Relaxed structures: ZrTi3CrC5

One point defect at a time was put into ZrTi3CrC5: C vacancy (site 1 of 5); Zr-on-Cr antisite. The perfect cell has 40 atoms. Its lattice was held, and the atoms relaxed.

ZrTi3CrC5 (R3m), relaxed in r2SCAN:
{"group": "R3m", "cell": {"a": 3.083, "c": 37.524}, "sites": [["C", "3a", 0, 0, 0.0984], ["C", "3a", 0, 0, 0.3072], ["C", "3a", 0, 0, 0.4982], ["C", "3a", 0, 0, 0.6988], ["C", "3a", 0, 0, 0.8979], ["Cr", "3a", 0, 0, 0.0027], ["Ti", "3a", 0, 0, 0.198], ["Ti", "3a", 0, 0, 0.3984], ["Ti", "3a", 0, 0, 0.7982], ["Zr", "3a", 0, 0, 0.6023]]}

ZrTi3CrC5 (R3m), relaxed in PBEsol:
{"group": "R3m", "cell": {"a": 3.06, "c": 37.228}, "sites": [["C", "3a", 0, 0, 0.0983], ["C", "3a", 0, 0, 0.3074], ["C", "3a", 0, 0, 0.4981], ["C", "3a", 0, 0, 0.6987], ["C", "3a", 0, 0, 0.8978], ["Cr", "3a", 0, 0, 0.0028], ["Ti", "3a", 0, 0, 0.1979], ["Ti", "3a", 0, 0, 0.3984], ["Ti", "3a", 0, 0, 0.7982], ["Zr", "3a", 0, 0, 0.6023]]}

ZrTi3CrC5 (R3m), relaxed in r2SCAN+rVV10:
{"group": "R3m", "cell": {"a": 3.078, "c": 37.466}, "sites": [["C", "3a", 0, 0, 0.0984], ["C", "3a", 0, 0, 0.3072], ["C", "3a", 0, 0, 0.4982], ["C", "3a", 0, 0, 0.6988], ["C", "3a", 0, 0, 0.8979], ["Cr", "3a", 0, 0, 0.0027], ["Ti", "3a", 0, 0, 0.198], ["Ti", "3a", 0, 0, 0.3984], ["Ti", "3a", 0, 0, 0.7982], ["Zr", "3a", 0, 0, 0.6023]]}

A neutral C vacancy (site 1 of 5) in ZrTi3CrC5 (R3m), 40-atom cell, relaxed in r2SCAN (doubtful: the cells may differ in a second way, such as a distortion that only some of them made, so their differences needn't come from the stated change):
{"group": "R3m", "cell": {"a": 6.167, "c": 37.524}, "sites": [["C", "3a", 0, 0, 0.0013], ["C", "3a", 0, 0, 0.1925], ["C", "3a", 0, 0, 0.4009], ["C", "3a", 0, 0, 0.7996], ["C", "9b", 0.1678, 0.3355, 0.7351], ["C", "9b", 0.1681, 0.3361, 0.9355], ["C", "9b", 0.1683, 0.3366, 0.3347], ["C", "9b", 0.1708, 0.3417, 0.135], ["C", "9b", 0.1716, 0.3432, 0.5268], ["Cr", "3a", 0, 0, 0.4932], ["Cr", "9b", 0.0382, 0.5191, 0.4985], ["Ti", "3a", 0, 0, 0.1039], ["Ti", "3a", 0, 0, 0.3011], ["Ti", "3a", 0, 0, 0.7009], ["Ti", "9b", 0.1674, 0.3348, 0.0359], ["Ti", "9b", 0.1678, 0.3356, 0.434], ["Ti", "9b", 0.172, 0.3439, 0.6371], ["Zr", "3a", 0, 0, 0.9011], ["Zr", "9b", 0.0048, 0.5024, 0.8951]]}

A neutral C vacancy (site 1 of 5) in ZrTi3CrC5 (R3m), 40-atom cell, relaxed in PBEsol (doubtful: the cells may differ in a second way, such as a distortion that only some of them made, so their differences needn't come from the stated change):
{"group": "R3m", "cell": {"a": 6.119, "c": 37.228}, "sites": [["C", "3a", 0, 0, 0.0014], ["C", "3a", 0, 0, 0.1917], ["C", "3a", 0, 0, 0.4012], ["C", "3a", 0, 0, 0.7996], ["C", "9b", 0.1676, 0.3352, 0.7352], ["C", "9b", 0.1679, 0.3358, 0.9356], ["C", "9b", 0.1679, 0.3359, 0.3348], ["C", "9b", 0.1693, 0.3386, 0.1353], ["C", "9b", 0.1703, 0.3405, 0.5266], ["Cr", "3a", 0, 0, 0.4942], ["Cr", "9b", 0.0338, 0.5169, 0.4981], ["Ti", "3a", 0, 0, 0.1035], ["Ti", "3a", 0, 0, 0.3013], ["Ti", "3a", 0, 0, 0.7011], ["Ti", "9b", 0.1673, 0.3345, 0.4342], ["Ti", "9b", 0.1673, 0.3347, 0.0358], ["Ti", "9b", 0.1718, 0.3437, 0.6369], ["Zr", "3a", 0, 0, 0.9004], ["Zr", "9b", 0.0048, 0.5024, 0.8954]]}

A neutral C vacancy (site 1 of 5) in ZrTi3CrC5 (R3m), 40-atom cell, relaxed in r2SCAN+rVV10 (doubtful: the cells may differ in a second way, such as a distortion that only some of them made, so their differences needn't come from the stated change):
{"group": "R3m", "cell": {"a": 6.156, "c": 37.466}, "sites": [["C", "3a", 0, 0, 0.0013], ["C", "3a", 0, 0, 0.1924], ["C", "3a", 0, 0, 0.401], ["C", "3a", 0, 0, 0.7996], ["C", "9b", 0.1677, 0.3354, 0.7351], ["C", "9b", 0.168, 0.3361, 0.9356], ["C", "9b", 0.1682, 0.3365, 0.3347], ["C", "9b", 0.1705, 0.3409, 0.1351], ["C", "9b", 0.1713, 0.3426, 0.5268], ["Cr", "3a", 0, 0, 0.4934], ["Cr", "9b", 0.0371, 0.5185, 0.4984], ["Ti", "3a", 0, 0, 0.1038], ["Ti", "3a", 0, 0, 0.3012], ["Ti", "3a", 0, 0, 0.701], ["Ti", "9b", 0.1674, 0.3347, 0.0359], ["Ti", "9b", 0.1677, 0.3354, 0.4341], ["Ti", "9b", 0.1718, 0.3436, 0.637], ["Zr", "3a", 0, 0, 0.9009], ["Zr", "9b", 0.0046, 0.5023, 0.8952]]}

A neutral Zr-on-Cr antisite in ZrTi3CrC5 (R3m), 40-atom cell, spin-polarized, relaxed in r2SCAN:
{"group": "R3m", "cell": {"a": 6.167, "c": 37.524}, "sites": [["C", "3a", 0, 0, 0.1031], ["C", "3a", 0, 0, 0.3], ["C", "3a", 0, 0, 0.5019], ["C", "3a", 0, 0, 0.6938], ["C", "3a", 0, 0, 0.9005], ["C", "9b", 0.0017, 0.5008, 0.9005], ["C", "9b", 0.0142, 0.5071, 0.2987], ["C", "9b", 0.1667, 0.3334, 0.8352], ["C", "9b", 0.1674, 0.3348, 0.4367], ["C", "9b", 0.1735, 0.347, 0.029], ["Cr", "9b", 0.0027, 0.5013, 0.9974], ["Ti", "3a", 0, 0, 0.2009], ["Ti", "3a", 0, 0, 0.5996], ["Ti", "3a", 0, 0, 0.8027], ["Ti", "9b", 0.0004, 0.5002, 0.8027], ["Ti", "9b", 0.1667, 0.3335, 0.5344], ["Ti", "9b", 0.1684, 0.3368, 0.9328], ["Zr", "3a", 0, 0, 0.4005], ["Zr", "3a", 0, 0, 0.9968], ["Zr", "9b", 0.0012, 0.5006, 0.3994]]}

A neutral Zr-on-Cr antisite in ZrTi3CrC5 (R3m), 40-atom cell, spin-polarized, relaxed in PBEsol:
{"group": "R3m", "cell": {"a": 6.119, "c": 37.228}, "sites": [["C", "3a", 0, 0, 0.103], ["C", "3a", 0, 0, 0.2992], ["C", "3a", 0, 0, 0.502], ["C", "3a", 0, 0, 0.6923], ["C", "3a", 0, 0, 0.9008], ["C", "9b", 0.001, 0.5005, 0.9006], ["C", "9b", 0.0165, 0.5082, 0.2995], ["C", "9b", 0.1667, 0.3334, 0.8352], ["C", "9b", 0.1679, 0.3359, 0.4366], ["C", "9b", 0.1756, 0.3512, 0.0287], ["Cr", "9b", 0.0265, 0.5132, 0.9971], ["Ti", "3a", 0, 0, 0.2011], ["Ti", "3a", 0, 0, 0.6004], ["Ti", "3a", 0, 0, 0.8026], ["Ti", "9b", 0.0001, 0.5001, 0.2013], ["Ti", "9b", 0.0011, 0.5005, 0.8026], ["Ti", "9b", 0.1679, 0.3358, 0.9332], ["Zr", "3a", 0, 0, 0.4012], ["Zr", "3a", 0, 0, 0.9968], ["Zr", "9b", 0.0024, 0.5012, 0.3986]]}

A neutral Zr-on-Cr antisite in ZrTi3CrC5 (R3m), 40-atom cell, spin-polarized, relaxed in r2SCAN+rVV10:
{"group": "R3m", "cell": {"a": 6.156, "c": 37.466}, "sites": [["C", "3a", 0, 0, 0.1032], ["C", "3a", 0, 0, 0.3], ["C", "3a", 0, 0, 0.5019], ["C", "3a", 0, 0, 0.6937], ["C", "3a", 0, 0, 0.9006], ["C", "9b", 0.0016, 0.5008, 0.9005], ["C", "9b", 0.0142, 0.5071, 0.2987], ["C", "9b", 0.1667, 0.3334, 0.8352], ["C", "9b", 0.1674, 0.3349, 0.4367], ["C", "9b", 0.1736, 0.3472, 0.029], ["Cr", "9b", 0.0027, 0.5013, 0.9974], ["Ti", "3a", 0, 0, 0.2009], ["Ti", "3a", 0, 0, 0.5995], ["Ti", "3a", 0, 0, 0.8027], ["Ti", "9b", 0.0004, 0.5002, 0.8027], ["Ti", "9b", 0.1668, 0.3335, 0.5344], ["Ti", "9b", 0.1684, 0.3367, 0.9328], ["Zr", "3a", 0, 0, 0.4005], ["Zr", "3a", 0, 0, 0.9968], ["Zr", "9b", 0.0012, 0.5006, 0.3994]]}
